Trigonal TiPt4Te6Se4 from first principles

TiPt4Te6Se4 was built from TiPd4Te6Se4 (P3m1; itself made from PdTe2 by substitution) by replacing Pd by Pt.

Structure relaxed by rev-vdW-DF2 in the program VASP. Also run on that structure: r2SCAN+rVV10 (VASP).

Computing times, on virtual CPUs of a shared server
Method | k-points | One run
rev-vdW-DF2 (VASP) | 10×10×1 | 4.3 min on 8 CPUs
r2SCAN+rVV10 (VASP) | 10×10×1 | 31 min on 6 CPUs
One run is the wall time to compute the 15-atom cell from scratch, at fixed geometry with those k-points, plus any analysis of its bands, orbitals and charges, which differs between methods.

The density of states is a broadened average over interpolated bands, and can be 20% or more from the value at the Fermi level itself. A review of the runs doubts the density of states, as the average over energy may be centred away from the program's own Fermi level. A review of the runs doubts the density of states, as the average over energy may be far from the value at the Fermi level itself, and can even change the other way.

Formation energy (eV/atom): rev-vdW-DF2 gives −0.419
Volume per atom (Å³): rev-vdW-DF2 gives 23.72
Density of states within 0.4 eV of E_F (states/eV per atom): rev-vdW-DF2 gives 0.39, r2SCAN+rVV10 gives 0.33

It has no band gap in rev-vdW-DF2.

The crystal is trigonal (P3m1). Its primitive cell in extended XYZ format, in Å:
15
Lattice="3.9089 0 0 -1.9545 3.3852 0 0 0 26.8855" pbc="T T T"
Ti 0 0 21.265
Se 0 2.257 7.121
Se 1.954 1.128 9.359
Se 1.954 1.128 14.496
Se 0 2.257 16.959
Pt 0 0 0.308
Pt 0 0 5.834
Pt 0 0 10.641
Pt 0 0 15.72
Te 0 2.257 1.748
Te 1.954 1.128 4.437
Te 0 2.257 12.042
Te 1.954 1.128 19.615
Te 0 2.257 22.918
Te 1.954 1.128 25.736